Tetragonal LaSc5Zn4 from first principles

The starting structure is a calculated one from the Alexandria database (agm006042971).

The geometry is from r2SCAN (our DFT code, 500 eV cutoff) under symmetry constraints. Single-point runs followed with the hybrid HSE06 (our DFT code). Values from PBEsol (our DFT code) and the machine-learned potential MACE-MPA-0 follow a separate relaxation.

Computing times, on virtual CPUs of a shared AMD EPYC server
Method | k-points | One run
r2SCAN (our DFT code) | 9×9×2 | 44 s on 1 CPU
r2SCAN (VASP) | 9×9×2 | not given
PBEsol (our DFT code) | 9×9×2 | 28 s on 1 CPU
HSE06 (our DFT code) | 9×9×2 | 43 s on 6 CPUs
MACE-MPA-0 | n/a | under 1 s on 1 CPU
One run is the wall time to compute the 10-atom cell from scratch, at fixed geometry with those k-points, plus any analysis of its bands, orbitals and charges, which differs between methods.

HSE06 tends to make a metal's bands too wide and its moments too large, so a GGA is often nearer to measurement. The density of states is a broadened average over interpolated bands, and can be 20% or more from the value at the Fermi level itself.

The crystal is tetragonal (P4/mmm). Its primitive cell in POSCAR format:
LaSc5Zn4
1.0
3.3494 0 0
0 3.3494 0
0 0 18.6277
Sc Zn La
5 4 1
Direct
0.5 0.5 0.5
0.5 0.5 0.1455
0.5 0.5 0.8545
0.5 0.5 0.3218
0.5 0.5 0.6782
0 0 0.2323
0 0 0.7677
0 0 0.4102
0 0 0.5898
0 0 0

Formation energy (eV/atom): r2SCAN gives −0.319, PBEsol gives −0.289, MACE-MPA-0 gives −0.281
Volume per atom (Å³): r2SCAN gives 20.90, PBEsol gives 20.11, MACE-MPA-0 gives 21.21
Bulk modulus (GPa): PBEsol gives 65, MACE-MPA-0 gives 47
Density of states at E_F (states/eV per atom): r2SCAN gives 0.89, HSE06 gives 0.64, PBEsol gives 1.06
Shear modulus (GPa): PBEsol gives 39, MACE-MPA-0 gives 33
Debye temperature from elasticity (K): PBEsol gives 333, MACE-MPA-0 gives 308

It has no band gap in r2SCAN, and the states at the Fermi level are mainly Sc d. It has none in HSE06 either.

At 0 K, PBEsol finds no imaginary vibration at the zone centre.